Relaxed structures: Ge4SSe3

In Ge4SSe3, every Ge atom was replaced by Sn or Pb. Each began in the structure of Ge4SSe3, and the atoms and the lattice relaxed within its symmetry.

Sn4SSe3 (Pm), relaxed in rev-vdW-DF2 (VASP):
{"group": "Pm", "cell": {"a": 4.43, "b": 4.159, "c": 11.601, "beta": 90.02}, "sites": [["S", "1a", 0.9841, 0, 0.3528], ["Se", "1a", 0.5269, 0, 0.8541], ["Se", "1b", 0.0239, 0.5, 0.6415], ["Se", "1b", 0.4814, 0.5, 0.1454], ["Sn", "1a", 0.5997, 0, 0.6167], ["Sn", "1a", 0.9103, 0, 0.1275], ["Sn", "1b", 0.1016, 0.5, 0.8805], ["Sn", "1b", 0.3722, 0.5, 0.3815]]}
